Relaxed structures: HfN

In HfN, every N atom was replaced by C, P or As. Each began in the structure of HfN, and the atoms and the lattice relaxed within its symmetry.

HfP (Fm-3m), relaxed in PBE (GPAW):
{"group": "Fm-3m", "cell": {"a": 5.244}, "sites": [["Hf", "4b", 0, 0, 0.5], ["P", "4a", 0, 0, 0]]}

HfAs (Fm-3m), unstable to distortion according to a learned potential, relaxed in PBE (GPAW):
{"group": "Fm-3m", "cell": {"a": 5.427}, "sites": [["As", "4a", 0, 0, 0], ["Hf", "4b", 0, 0, 0.5]]}

HfC (Fm-3m), held on the lattice of HfN, relaxed in PBE (GPAW):
{"group": "Fm-3m", "cell": {"a": 4.549}, "sites": [["C", "4a", 0, 0, 0], ["Hf", "4b", 0, 0, 0.5]]}
